Computed properties of TaNb3Co12 (Pmm2)

The starting structure is that of NbCo3 (P6_3/mmc), with 1/4 of the Nb replaced by Ta in one ordered arrangement.

Structure relaxed by PBEsol in the program GPAW. Relaxed separately: the machine-learned potential SevenNet-0 and r2SCAN (GPAW).

Computing times, on virtual CPUs of a shared server
Method | k-points | One run
PBEsol (GPAW) | 8×7×4 | 8.7 min on 8 CPUs
r2SCAN (GPAW) | 8×7×4 | 15 min on 8 CPUs
SevenNet-0 | n/a | under 1 s on 1 CPU
One run is the wall time to compute the 16-atom cell from scratch, at fixed geometry with those k-points, plus any analysis of its bands, orbitals and charges, which differs between methods.

The density of states is a broadened average over interpolated bands, and can be 20% or more from the value at the Fermi level itself. The properties listed below are for a state with no moment on Co. The k-mesh alone can make changes of about 3% in the density of states, so its trend here is hardly resolved.

Formation energy (eV/atom): PBEsol gives −0.237, SevenNet-0 gives −0.193
Volume per atom (Å³): PBEsol gives 11.58, SevenNet-0 gives 12.07, r2SCAN gives 11.73
Bulk modulus (GPa): SevenNet-0 gives 200
Density of states within 0.4 eV of E_F (states/eV per atom): PBEsol gives 1.08, r2SCAN gives 0.89

It has no band gap in PBEsol, and the states at the Fermi level are mainly Co d.

At 0 K, SevenNet-0 finds no imaginary vibration in a supercell of 64 atoms.

The crystal is orthorhombic (Pmm2). Its primitive cell in POSCAR format:
TaNb3Co12
1.0
0 0 4.1022
5.1072 0 0
0 8.8459 0
Co Nb Ta
12 3 1
Direct
0 0.5 0.8415
0 0.2377 0.5789
0.5 0.7368 0.9211
0.5 0 0.6579
0.5 0.2632 0.9211
0 0.7623 0.5789
0 0 0.3416
0 0.7373 0.0795
0.5 0.2374 0.4208
0.5 0.5 0.1584
0.5 0.7626 0.4208
0 0.2627 0.0795
0.5 0.5 0.6665
0.5 0 0.1668
0 0.5 0.3333
0 0 0.8333